Computed properties of Co4Fe2InGe (P4/nmm)

Co4Fe2InGe was built from Co2FeSi (Fm-3m) by making a 2 + 2 superlattice of Si and Ge (001) planes (on the ordered crystal's own axes), then replacing Si by In.

We optimised the atoms and lattice with plane-wave PBE in VASP, keeping the symmetry. For comparison we relaxed it with the machine-learned potential PET-OMat-S.

Computing times, on virtual CPUs of a shared server
Method | k-points | One run
PBE (VASP) | 9×9×3 | 3.6 min on 16 CPUs
PET-OMat-S | n/a | under 1 s on 1 CPU
One run is the wall time to compute the 16-atom cell from scratch, at fixed geometry with those k-points, plus any analysis of its bands, orbitals and charges, which differs between methods.

The density of states is a broadened average over interpolated bands, and can be 20% or more from the value at the Fermi level itself. The spins were started parallel, and another order may lie lower. A review of the runs doubts the density of states, as the average over energy may be far from the value at the Fermi level itself, and can even change the other way.

Property | PBE | PET-OMat-S
Formation energy (eV/atom) | −0.059 | −0.057
Spin moment per atom (μB) | 1.36 | n/a
Volume per atom (Å³) | 12.59 | 12.56
Bulk modulus (GPa) | n/a | 169
Density of states within 0.4 eV of E_F (states/eV per atom) | 0.59 | n/a

It has no band gap in PBE, and the states at the Fermi level are mainly Co d and Fe d.

At 0 K, PET-OMat-S finds no imaginary vibration in a supercell of 64 atoms.

Tetragonal, P4/nmm (No. 129, origin choice 1), with a = 4.119 Å, c = 11.872 Å
Ge 2c (1/2, 0, 0.1193)
In 2c (0, 1/2, 0.3674)
Fe 2c (0, 1/2, 0.1191), 2c (1/2, 0, 0.3722)
Co 2a (0, 0, 0), 2b (0, 0, 1/2), 4f (0, 0, 0.2323)